Relaxed structures: MgZn2SSe2

In MgZn2SSe2, one Se atom in 10 was replaced by P, Sb or Te. All runs used one cell of 30 atoms, in which the atoms and the lattice relaxed.

P substituting for Se in MgZn2SSe2 (I-4m2), 1 in 10, spin-polarized, relaxed in HSE06:
30
Lattice="8.0338 3.9568 0 -4.0138 7.9072 0 -2.01 -5.932 8.6668" pbc="T T T"
Mg 4.019 3.832 0.087
Mg 0.001 8.032 0.087
Se 1.983 3.947 1.579
Se 6.048 3.945 1.589
Se -2.007 3.954 1.566
Se -2.028 7.919 1.589
Se 2.037 7.917 1.579
Zn -2.001 1.98 3.04
Zn -2.013 5.928 3.04
Zn 2.01 5.932 3.034
Zn 1.998 1.981 3.058
Zn 6.036 1.975 3.058
S -0.006 -1.973 4.332
S 0.006 1.973 4.332
S 4.017 1.978 4.338
S 0.009 5.929 4.308
S 4.011 5.935 4.308
Zn 0 0 5.64
Zn 4.022 -0.016 5.636
Zn 4.012 3.973 5.636
Zn -3.962 3.948 5.661
Zn -0.051 3.96 5.661
P -2.007 3.954 6.95
Se -2.01 -3.923 7.065
Se 2.009 -0.136 7.083
Se -2.009 0.136 7.083
Se 2.01 3.923 7.065
Mg -2.017 -1.917 8.645
Mg 2.017 1.917 8.645
Mg 2.01 5.932 8.642

P substituting for Se in MgZn2SSe2 (I-4m2), 1 in 10, spin-polarized, relaxed in PBEsol:
30
Lattice="7.9459 3.9073 0 -3.9694 7.8073 0 -1.9882 -5.8573 8.6186" pbc="T T T"
Mg 3.98 3.764 0.071
Mg -0.003 7.95 0.071
Se -1.985 3.904 1.583
Se 1.966 3.903 1.592
Se 5.984 3.902 1.605
Se -2.007 7.812 1.605
Se 2.011 7.812 1.592
Zn 5.969 1.949 3.049
Zn -1.979 1.956 3.045
Zn 1.976 1.958 3.049
Zn -1.99 5.851 3.045
Zn 1.988 5.857 3.037
S -0.008 -1.955 4.309
S 0.008 1.955 4.309
S 3.973 1.954 4.307
S 0.01 5.847 4.289
S 3.967 5.867 4.289
Zn 0 0 5.585
Zn 3.978 -0.015 5.585
Zn -3.899 3.899 5.639
Zn -0.07 3.908 5.639
Zn 3.967 3.922 5.585
P -1.985 3.904 6.908
Se -1.987 -3.867 6.997
Se 1.987 -0.138 7.007
Se -1.987 0.138 7.007
Se 1.987 3.867 6.997
Mg -1.994 -1.886 8.6
Mg 1.994 1.886 8.6
Mg 1.988 5.857 8.592

P substituting for Se in MgZn2SSe2 (I-4m2), 1 in 10, spin-polarized, relaxed in r2SCAN:
30
Lattice="7.9945 3.9375 0 -3.9938 7.868 0 -2.0003 -5.9027 8.6286" pbc="T T T"
Mg 4.001 3.811 0.08
Mg -0.001 7.994 0.08
Se -1.997 3.934 1.571
Se 1.975 3.93 1.583
Se 6.02 3.928 1.593
Se -2.019 7.877 1.593
Se 2.025 7.875 1.583
Zn -1.991 1.97 3.036
Zn 1.989 1.973 3.05
Zn 6.006 1.965 3.05
Zn -2.002 5.898 3.036
Zn 2 5.903 3.03
S -0.007 -1.966 4.314
S 0.007 1.966 4.314
S 3.997 1.969 4.316
S 0.009 5.897 4.291
S 3.991 5.908 4.291
Zn 0 0 5.603
Zn 4.004 -0.016 5.601
Zn -3.928 3.929 5.64
Zn -0.066 3.939 5.64
Zn 3.991 3.953 5.601
P -1.997 3.934 6.917
Se -1.998 -3.902 7.02
Se 1.999 -0.133 7.037
Se -1.999 0.133 7.037
Se 1.998 3.902 7.02
Mg -2.007 -1.908 8.608
Mg 2.007 1.908 8.608
Mg 2 5.903 8.602

Sb substituting for Se in MgZn2SSe2 (I-4m2), 1 in 10, spin-polarized, relaxed in HSE06:
30
Lattice="8.11 3.9792 0 -4.053 7.9541 0 -2.0285 -5.9667 8.7309" pbc="T T T"
Mg 4.049 4.036 0.231
Mg 0.008 7.897 0.231
Se -2.026 3.977 1.573
Se 1.947 3.974 1.615
Se 6.142 4.003 1.624
Se -2.085 7.93 1.624
Se 2.11 7.96 1.615
Zn -1.992 2.016 3.079
Zn 2.034 1.973 3.063
Zn 6.076 2.006 3.063
Zn -2.061 5.938 3.079
Zn 2.029 5.967 3.055
S -0.043 -1.971 4.345
S 0.043 1.971 4.345
S 4.055 1.99 4.349
S 4.046 5.941 4.305
S 0.011 5.993 4.305
Zn -4.152 3.961 5.617
Zn 0.1 3.994 5.617
Zn 0 0 5.681
Zn 4.017 -0.013 5.662
Zn 4.093 3.992 5.662
Sb -2.026 3.977 7.05
Se 2.01 -0.091 7.134
Se 6.007 0.013 7.097
Se -2.01 0.091 7.134
Se 2.103 3.966 7.097
Mg -2.049 -1.97 8.692
Mg 2.048 1.97 8.692
Mg 2.029 5.967 8.69

Sb substituting for Se in MgZn2SSe2 (I-4m2), 1 in 10, spin-polarized, relaxed in PBEsol:
30
Lattice="8.0208 3.927 0 -4.0076 7.8483 0 -2.0066 -5.8876 8.6895" pbc="T T T"
Mg 4.006 3.972 0.24
Mg 0.007 7.803 0.24
Se -2.004 3.924 1.585
Se 1.915 3.923 1.631
Se 6.085 3.955 1.644
Se -2.072 7.821 1.644
Se 2.098 7.852 1.631
Zn 2.011 1.949 3.062
Zn -1.968 1.994 3.083
Zn 6.01 1.979 3.062
Zn -2.039 5.854 3.083
Zn 2.007 5.888 3.058
S -0.043 -1.951 4.328
S 0.043 1.951 4.328
S 4.01 1.964 4.322
S 0.009 5.908 4.285
S 4.004 5.867 4.285
Zn 0 0 5.632
Zn 3.968 -0.012 5.614
Zn -4.098 3.905 5.59
Zn 0.09 3.943 5.59
Zn 4.053 3.939 5.614
Se 5.938 0.019 7.031
Sb -2.004 3.924 7.016
Se 2.083 3.908 7.031
Se 1.986 -0.11 7.066
Se -1.986 0.11 7.066
Mg -2.027 -1.934 8.642
Mg 2.027 1.934 8.642
Mg 2.007 5.888 8.642

Sb substituting for Se in MgZn2SSe2 (I-4m2), 1 in 10, spin-polarized, relaxed in r2SCAN:
30
Lattice="8.0718 3.9601 0 -4.0334 7.9148 0 -2.0192 -5.9374 8.696" pbc="T T T"
Mg 4.03 4.018 0.23
Mg 0.008 7.857 0.23
Se -2.017 3.957 1.578
Se 1.937 3.956 1.619
Se 6.115 3.985 1.629
Se -2.076 7.89 1.629
Se 2.102 7.919 1.619
Zn -1.982 2.007 3.075
Zn 2.025 1.964 3.057
Zn 6.047 1.996 3.057
Zn -2.051 5.908 3.075
Zn 2.019 5.937 3.052
S -0.043 -1.963 4.328
S 0.043 1.963 4.328
S 4.036 1.98 4.329
S 4.027 5.913 4.288
S 0.011 5.962 4.288
Zn 0 0 5.646
Zn 3.997 -0.012 5.629
Zn -4.124 3.94 5.594
Zn 0.09 3.975 5.594
Zn 4.075 3.972 5.629
Sb -2.017 3.957 7.025
Se 2 -0.09 7.091
Se 5.978 0.014 7.055
Se -2 0.09 7.091
Se 2.094 3.946 7.055
Mg -2.039 -1.961 8.656
Mg 2.039 1.961 8.656
Mg 2.019 5.937 8.655

Te substituting for Se in MgZn2SSe2 (I-4m2), 1 in 10, relaxed in HSE06:
30
Lattice="8.0739 4.0325 0 -4.0371 8.0653 0 -2.0184 -6.0489 8.632" pbc="T T T"
Mg 4.031 4.183 0.102
Mg 0.005 7.915 0.102
Se -2.019 4.033 1.576
Se 1.983 4.038 1.6
Se 6.08 4.059 1.6
Se -2.043 8.039 1.6
Se 2.053 8.06 1.6
Zn -2 2.035 3.034
Zn 2.033 2.003 3.009
Zn 6.041 2.029 3.009
Zn -2.038 6.03 3.034
Zn 2.018 6.049 3.027
S -0.026 -2.009 4.3
S 0.026 2.009 4.3
S 4.037 2.016 4.302
S 4.036 6.032 4.295
S 0.001 6.066 4.295
Zn 0 0 5.604
Zn 4.009 0.002 5.599
Zn -4.128 4.027 5.552
Zn 0.091 4.039 5.552
Zn 4.064 4.03 5.599
Se -2.066 -4.051 7.034
Se -2.005 -0.05 7.043
Se 2.005 0.05 7.043
Se 2.066 4.051 7.034
Te -2.019 4.033 7.086
Mg -2.024 -2.055 8.621
Mg 2.024 2.055 8.621
Mg 2.018 6.049 8.622

Te substituting for Se in MgZn2SSe2 (I-4m2), 1 in 10, relaxed in PBEsol:
30
Lattice="7.9868 3.9877 0 -3.9937 7.976 0 -1.9966 -5.9818 8.5802" pbc="T T T"
Mg 3.987 4.147 0.107
Mg 0.006 7.817 0.107
Se -1.997 3.988 1.588
Se 1.957 3.993 1.616
Se 6.018 4.014 1.616
Se -2.024 7.95 1.616
Se 2.036 7.971 1.616
Zn -1.977 2.014 3.03
Zn 2.01 1.982 3.006
Zn 5.976 2.006 3.006
Zn -2.016 5.962 3.03
Zn 1.997 5.982 3.026
S -0.025 -1.989 4.275
S 0.025 1.989 4.275
S 3.993 1.994 4.275
S -0.002 5.998 4.268
S 3.995 5.966 4.268
Zn 3.963 0.002 5.548
Zn -4.08 3.981 5.507
Zn 0.086 3.995 5.507
Zn 4.024 3.985 5.548
Zn 0 0 5.553
Se -1.982 -0.051 6.973
Se 5.941 -0.021 6.962
Se 1.982 0.051 6.973
Te -1.997 3.988 7.033
Se 2.045 4.009 6.962
Mg -2.002 -2.037 8.565
Mg 2.002 2.037 8.565
Mg 1.997 5.982 8.568

Te substituting for Se in MgZn2SSe2 (I-4m2), 1 in 10, relaxed in r2SCAN:
30
Lattice="8.0374 4.0141 0 -4.0189 8.0287 0 -2.0092 -6.0214 8.5947" pbc="T T T"
Mg 4.013 4.169 0.103
Mg 0.006 7.874 0.103
Se -2.009 4.014 1.581
Se 1.973 4.02 1.605
Se 6.053 4.041 1.605
Se -2.034 8.002 1.605
Se 2.045 8.023 1.605
Zn -1.99 2.026 3.029
Zn 2.024 1.994 3.003
Zn 6.014 2.02 3.003
Zn -2.029 6.003 3.029
Zn 2.009 6.021 3.022
S -0.027 -2.001 4.281
S 0.027 2.001 4.281
S 4.019 2.007 4.282
S 0.001 6.039 4.276
S 4.018 6.004 4.276
Zn -4.11 4.008 5.521
Zn 0.091 4.021 5.521
Zn 0 0 5.571
Zn 3.989 0.003 5.566
Zn 4.048 4.011 5.566
Se -2.059 -4.034 6.991
Se -1.995 -0.052 7.001
Se 1.995 0.052 7.001
Te -2.009 4.014 7.047
Se 2.059 4.034 6.991
Mg -2.015 -2.048 8.583
Mg 2.015 2.048 8.583
Mg 2.009 6.021 8.585
